Relaxed structures: SnF2

Films of SnF2 with (111) faces were cut to different thicknesses. Each has the bulk's composition, and bare surfaces. The in-plane lattice was held at the bulk's, and all atoms relaxed.

SnF2 (Fm-3m), relaxed in LDA (GPAW):
{"group": "Fm-3m", "cell": {"a": 5.709}, "sites": [["F", "8c", 0.25, 0.25, 0.25], ["Sn", "4a", 0, 0, 0]]}

The (111) surface of SnF2 (Fm-3m), 6.7 Å film, relaxed in PBEsol (VASP) (doubtful):
6
Lattice="4.0991 0 0 -2.0495 3.5499 0 0 0 18.0197" pbc="T T F"
F 0 0 7.119
Sn 2.05 1.183 7.41
F 0 2.367 8.426
F 2.05 1.183 9.594
Sn 0 2.367 10.61
F 0 0 10.901

The (111) surface of SnF2 (Fm-3m), 10.0 Å film, relaxed in PBEsol (VASP):
9
Lattice="4.0991 0 0 -2.0495 3.5499 0 0 0 21.3661" pbc="T T F"
F 0 0 6.889
Sn 2.05 1.183 7.391
F 0 2.367 8.294
F 2.05 1.183 9.757
Sn 0 2.367 10.683
F 0 0 11.61
F 0 2.367 13.073
Sn 0 0 13.976
F 2.05 1.183 14.477

The (111) surface of SnF2 (Fm-3m), 13.4 Å film, relaxed in PBEsol (VASP) (doubtful):
12
Lattice="4.0991 0 0 -2.0495 3.5499 0 0 0 24.7126" pbc="T T F"
F 0 0 6.988
Sn 2.05 1.183 7.327
F 0 2.367 8.31
F 2.05 1.183 9.552
Sn 0 2.367 10.555
F 0 0 11.113
F 0 2.367 13.599
Sn 0 0 14.158
F 2.05 1.183 15.161
F 0 0 16.403
Sn 2.05 1.183 17.386
F 0 2.367 17.725

The (111) surface of SnF2 (Fm-3m), 16.7 Å film, relaxed in PBEsol (VASP) (doubtful):
15
Lattice="4.0991 0 0 -2.0495 3.5499 0 0 0 28.059" pbc="T T F"
F 0 0 6.943
Sn 2.05 1.183 7.375
F 0 2.367 8.314
F 2.05 1.183 9.673
Sn 0 2.367 10.639
F 0 0 11.433
F 0 2.367 13.226
Sn 0 0 14.03
F 2.05 1.183 14.833
F 0 0 16.627
Sn 2.05 1.183 17.42
F 0 2.367 18.386
F 2.05 1.183 19.745
Sn 0 2.367 20.684
F 0 0 21.116

The (111) surface of SnF2 (Fm-3m), 16.7 Å film, relaxed in LDA (GPAW):
15
Lattice="4.0367 0 0 -2.0184 3.4959 0 0 0 28.059" pbc="T T F"
F 0 0 7.366
Sn 2.018 1.165 7.511
F 0 2.331 8.437
F 2.018 1.165 9.713
Sn 0 2.331 10.694
F 0 0 11.459
F 0 2.331 13.252
Sn 0 0 14.03
F 2.018 1.165 14.807
F 0 0 16.6
Sn 2.018 1.165 17.365
F 0 2.331 18.346
F 2.018 1.165 19.622
Sn 0 2.331 20.548
F 0 0 20.693
